Crystal record: SbGaPAs (Pmm2)

This crystal was built from InAlPAs (Pmm2; itself made from In2PAs by substitution) by replacing In by Lu, then replacing Al by Ga, then replacing Lu by Sb.

PBEsol: plane-wave DFT (VASP), gave the structure
PET-MAD-S 1.6: machine-learned potential, relaxed for itself

Computing times, on virtual CPUs of a shared server
Method | k-points | One run
PBEsol (VASP) | 9×9×6 | 75 s on 1 CPU
PET-MAD-S 1.6 | n/a | under 1 s on 1 CPU
One run is the wall time to compute the 4-atom cell from scratch, at fixed geometry with those k-points, plus any analysis of its bands, orbitals and charges, which differs between methods.

A machine-learned potential finds that this structure, once disturbed, distorts and gains at least 149 meV per atom. The density of states is a broadened average over interpolated bands, and can be 20% or more from the value at the Fermi level itself. The formation energy's elemental references include orthorhombic P. The Fermi velocity is from interpolated bands, which at times puts it 10 to 20% too low.

The crystal is orthorhombic (Pmm2). Its primitive cell in POSCAR format:
SbGaPAs
1.0
0 -3.9163 0
0 0 4.0838
-6.4521 0 0
Ga P As Sb
1 1 1 1
Direct
0.5 0 0.7394
0 0 0.5351
0.5 0.5 0.9578
0 0.5 0.2676

Formation energy (eV/atom): PBEsol gives 0.148, PET-MAD-S 1.6 gives 0.146
Volume per atom (Å³): PBEsol gives 25.80, PET-MAD-S 1.6 gives 26.34
Density of states at E_F (states/eV per atom): PBEsol gives 0.47
Highest phonon at Γ (cm⁻¹): PBEsol gives 314, PET-MAD-S 1.6 gives 279
Mean Fermi velocity (10⁵ m/s): PBEsol gives 5.5

It has no band gap in PBEsol.

At 0 K, PBEsol finds it unstable against strain. In PBEsol it is unstable against its elements.